Relaxed structures: TaW3S2Se6

In TaW3S2Se6, one S atom in 6 (site 2 of 2) was replaced by N, As or Bi. All runs used one cell of 36 atoms, in which the atoms and the lattice relaxed.

TaW3S2Se6 (P3m1), relaxed in r2SCAN+D3(BJ) (VASP):
{"group": "P3m1", "cell": {"a": 3.303, "c": 25.681}, "sites": [["S", "1c", "2/3", "1/3", 0.0633], ["S", "1c", "2/3", "1/3", 0.5625], ["Se", "1b", "1/3", "2/3", 0.3119], ["Se", "1b", "1/3", "2/3", 0.4414], ["Se", "1b", "1/3", "2/3", 0.8095], ["Se", "1b", "1/3", "2/3", 0.9426], ["Se", "1c", "2/3", "1/3", 0.187], ["Se", "1c", "2/3", "1/3", 0.6862], ["Ta", "1c", "2/3", "1/3", 0.8762], ["W", "1b", "1/3", "2/3", 0.1218], ["W", "1b", "1/3", "2/3", 0.621], ["W", "1c", "2/3", "1/3", 0.3766]]}

TaW3S2Se6 (P3m1), relaxed in rev-vdW-DF2 (VASP):
{"group": "P3m1", "cell": {"a": 3.304, "c": 25.718}, "sites": [["S", "1c", "2/3", "1/3", 0.0626], ["S", "1c", "2/3", "1/3", 0.562], ["Se", "1b", "1/3", "2/3", 0.3111], ["Se", "1b", "1/3", "2/3", 0.4422], ["Se", "1b", "1/3", "2/3", 0.8086], ["Se", "1b", "1/3", "2/3", 0.9434], ["Se", "1c", "2/3", "1/3", 0.1876], ["Se", "1c", "2/3", "1/3", 0.6871], ["Ta", "1c", "2/3", "1/3", 0.8761], ["W", "1b", "1/3", "2/3", 0.1216], ["W", "1b", "1/3", "2/3", 0.621], ["W", "1c", "2/3", "1/3", 0.3767]]}

N substituting for S (site 2 of 2) in TaW3S2Se6 (P3m1), 1 in 6, relaxed in r2SCAN+D3(BJ) (VASP):
{"group": "P31m", "cell": {"a": 5.709, "c": 25.609}, "sites": [["N", "1a", 0, 0, 0.9189], ["S", "1a", 0, 0, 0.4374], ["S", "2b", "1/3", "2/3", 0.4374], ["S", "2b", "1/3", "2/3", 0.9393], ["Se", "1a", 0, 0, 0.3132], ["Se", "1a", 0, 0, 0.81], ["Se", "2b", "1/3", "2/3", 0.3132], ["Se", "2b", "1/3", "2/3", 0.818], ["Se", "3c", 0, 0.333, 0.0564], ["Se", "3c", 0, 0.3331, 0.5588], ["Se", "3c", 0, 0.3335, 0.1901], ["Se", "3c", 0, 0.3341, 0.6889], ["Ta", "1a", 0, 0, 0.1232], ["Ta", "2b", "1/3", "2/3", 0.1231], ["W", "1a", 0, 0, 0.624], ["W", "2b", "1/3", "2/3", 0.6238], ["W", "3c", 0, 0.3121, 0.8817], ["W", "3c", 0, 0.3333, 0.3787]]}

N substituting for S (site 2 of 2) in TaW3S2Se6 (P3m1), 1 in 6, relaxed in rev-vdW-DF2 (VASP):
{"group": "P31m", "cell": {"a": 5.711, "c": 25.633}, "sites": [["N", "1a", 0, 0, 0.919], ["S", "1a", 0, 0, 0.4379], ["S", "2b", "1/3", "2/3", 0.4379], ["S", "2b", "1/3", "2/3", 0.9398], ["Se", "1a", 0, 0, 0.3123], ["Se", "1a", 0, 0, 0.8094], ["Se", "2b", "1/3", "2/3", 0.3123], ["Se", "2b", "1/3", "2/3", 0.8173], ["Se", "3c", 0, 0.333, 0.0557], ["Se", "3c", 0, 0.333, 0.558], ["Se", "3c", 0, 0.3336, 0.1911], ["Se", "3c", 0, 0.3341, 0.6897], ["Ta", "1a", 0, 0, 0.1235], ["Ta", "2b", "1/3", "2/3", 0.1233], ["W", "1a", 0, 0, 0.624], ["W", "2b", "1/3", "2/3", 0.6238], ["W", "3c", 0, 0.313, 0.8818], ["W", "3c", 0, 0.3333, 0.3787]]}

As substituting for S (site 2 of 2) in TaW3S2Se6 (P3m1), 1 in 6, relaxed in r2SCAN+D3(BJ) (VASP):
{"group": "P31m", "cell": {"a": 5.743, "c": 25.569}, "sites": [["As", "1a", 0, 0, 0.9423], ["S", "1a", 0, 0, 0.4372], ["S", "2b", "1/3", "2/3", 0.4372], ["S", "2b", "1/3", "2/3", 0.9361], ["Se", "1a", 0, 0, 0.3133], ["Se", "1a", 0, 0, 0.8143], ["Se", "2b", "1/3", "2/3", 0.3133], ["Se", "2b", "1/3", "2/3", 0.8123], ["Se", "3c", 0, 0.3324, 0.0568], ["Se", "3c", 0, 0.3332, 0.6885], ["Se", "3c", 0, 0.3334, 0.5588], ["Se", "3c", 0, 0.3335, 0.1902], ["Ta", "1a", 0, 0, 0.1237], ["Ta", "2b", "1/3", "2/3", 0.1233], ["W", "1a", 0, 0, 0.6236], ["W", "2b", "1/3", "2/3", 0.6236], ["W", "3c", 0, 0.3333, 0.3787], ["W", "3c", 0, 0.3374, 0.8783]]}

As substituting for S (site 2 of 2) in TaW3S2Se6 (P3m1), 1 in 6, relaxed in rev-vdW-DF2 (VASP):
{"group": "P31m", "cell": {"a": 5.742, "c": 25.593}, "sites": [["As", "1a", 0, 0, 0.9436], ["S", "1a", 0, 0, 0.4377], ["S", "2b", "1/3", "2/3", 0.4377], ["S", "2b", "1/3", "2/3", 0.9369], ["Se", "1a", 0, 0, 0.3123], ["Se", "1a", 0, 0, 0.8137], ["Se", "2b", "1/3", "2/3", 0.3123], ["Se", "2b", "1/3", "2/3", 0.8115], ["Se", "3c", 0, 0.3323, 0.056], ["Se", "3c", 0, 0.3331, 0.6893], ["Se", "3c", 0, 0.3334, 0.5579], ["Se", "3c", 0, 0.3336, 0.1912], ["Ta", "1a", 0, 0, 0.1238], ["Ta", "2b", "1/3", "2/3", 0.1234], ["W", "1a", 0, 0, 0.6236], ["W", "2b", "1/3", "2/3", 0.6236], ["W", "3c", 0, 0.3333, 0.3785], ["W", "3c", 0, 0.3375, 0.8784]]}

Bi substituting for S (site 2 of 2) in TaW3S2Se6 (P3m1), 1 in 6, relaxed in r2SCAN+D3(BJ) (VASP):
{"group": "P31m", "cell": {"a": 5.744, "c": 25.978}, "sites": [["Bi", "1a", 0, 0, 0.9522], ["S", "1a", 0, 0, 0.4379], ["S", "2b", "1/3", "2/3", 0.4379], ["S", "2b", "1/3", "2/3", 0.929], ["Se", "1a", 0, 0, 0.3159], ["Se", "1a", 0, 0, 0.811], ["Se", "2b", "1/3", "2/3", 0.3159], ["Se", "2b", "1/3", "2/3", 0.806], ["Se", "3c", 0, 0.3329, 0.6853], ["Se", "3c", 0, 0.3329, 0.1943], ["Se", "3c", 0, 0.3335, 0.5576], ["Se", "3c", 0, 0.3343, 0.063], ["Ta", "1a", 0, 0, 0.1284], ["Ta", "2b", "1/3", "2/3", 0.1286], ["W", "1a", 0, 0, 0.6214], ["W", "2b", "1/3", "2/3", 0.6215], ["W", "3c", 0, 0.3333, 0.3802], ["W", "3c", 0, 0.3433, 0.8715]]}

Bi substituting for S (site 2 of 2) in TaW3S2Se6 (P3m1), 1 in 6, relaxed in rev-vdW-DF2 (VASP):
{"group": "P31m", "cell": {"a": 5.74, "c": 26.049}, "sites": [["Bi", "1a", 0, 0, 0.9539], ["S", "1a", 0, 0, 0.4383], ["S", "2b", "1/3", "2/3", 0.4383], ["S", "2b", "1/3", "2/3", 0.9296], ["Se", "1a", 0, 0, 0.3152], ["Se", "1a", 0, 0, 0.8098], ["Se", "2b", "1/3", "2/3", 0.3151], ["Se", "2b", "1/3", "2/3", 0.8054], ["Se", "3c", 0, 0.3328, 0.1955], ["Se", "3c", 0, 0.3329, 0.6856], ["Se", "3c", 0, 0.3335, 0.5565], ["Se", "3c", 0, 0.3348, 0.0626], ["Ta", "1a", 0, 0, 0.1287], ["Ta", "2b", "1/3", "2/3", 0.129], ["W", "1a", 0, 0, 0.621], ["W", "2b", "1/3", "2/3", 0.6211], ["W", "3c", 0, 0.3333, 0.3802], ["W", "3c", 0, 0.3419, 0.8716]]}
